Relaxed structures: MgCd2ZnO4

One point defect at a time was put into MgCd2ZnO4: Mg-on-Zn antisite; Cd vacancy (site 2 of 2). The perfect cell has 32 atoms. Its lattice was held, and the atoms relaxed.

A neutral Mg-on-Zn antisite in MgCd2ZnO4 (Pm), 32-atom cell, relaxed in PBEsol (VASP):
32
Lattice="-5.2765 0 -6.1269 5.2808 0 -6.1315 5.2786 -6.8151 -0.0023" pbc="T T T"
O 3.794 -5.107 -11.423
Cd 1.563 -1.698 -11.339
Cd 4.186 -3.412 -10.108
Cd -1.101 0 -10.12
O 1.147 -3.403 -10.036
O 1.136 0 -10.049
Mg 1.612 0 -8.156
Zn 1.618 -3.401 -8.132
O 3.609 -3.4 -8.001
O -1.645 0 -7.997
O 3.591 0 -8.004
O 0.967 -5.116 -7.324
O 6.234 -5.117 -7.323
O 0.955 -1.698 -7.321
Mg 4.244 -5.099 -7.182
Mg -1.035 -1.716 -7.18
Mg 4.254 -1.695 -7.196
O 3.796 -5.113 -5.278
O -1.483 -1.702 -5.276
O 3.792 -1.708 -5.294
Cd 1.561 -5.117 -5.21
Cd 6.836 -5.1 -5.215
Cd 1.557 -1.715 -5.212
Cd 4.184 -3.403 -3.979
Cd -1.072 0 -3.97
O 1.145 -3.412 -3.907
O 1.166 0 -3.913
Zn 1.616 -3.414 -2.003
Zn 1.641 0 -2.012
O 3.607 -3.415 -1.871
O 0.965 -1.7 -1.195
Mg 4.252 -5.12 -1.067

A neutral Cd vacancy (site 2 of 2) in MgCd2ZnO4 (Pm), 32-atom cell, spin-polarized, relaxed in PBEsol (VASP):
31
Lattice="-5.2765 0 -6.1269 5.2808 0 -6.1315 5.2786 -6.8151 -0.0023" pbc="T T T"
O 3.723 -5.04 -11.426
Cd 1.689 -1.634 -11.276
Cd 4.188 -3.381 -10.117
Cd -1.301 0 -10.147
O 1.154 -3.38 -10.047
O 0.945 0 -10.026
Zn 1.664 0 -8.203
Zn 1.627 -3.428 -8.139
O 3.613 -3.412 -8.032
O -1.666 0 -7.966
O 3.53 0 -7.803
O 6.242 -5.103 -7.364
O 0.964 -1.712 -7.362
O 0.967 -5.115 -7.274
Mg 4.259 -5.111 -7.239
Mg -1.02 -1.704 -7.237
Mg 4.241 -1.72 -7.188
O 3.858 -5.057 -5.335
O -1.421 -1.758 -5.333
O 3.72 -1.775 -5.297
Cd 6.699 -5.112 -5.228
Cd 1.421 -1.703 -5.226
Cd 1.687 -5.181 -5.147
Cd 4.186 -3.434 -3.988
O 1.152 -3.435 -3.918
O 1.628 0 -3.915
Zn 1.624 -3.387 -2.009
Zn 1.596 0 -1.968
O 3.611 -3.403 -1.903
Mg 4.239 -5.095 -1.059
O 0.965 -1.7 -1.144
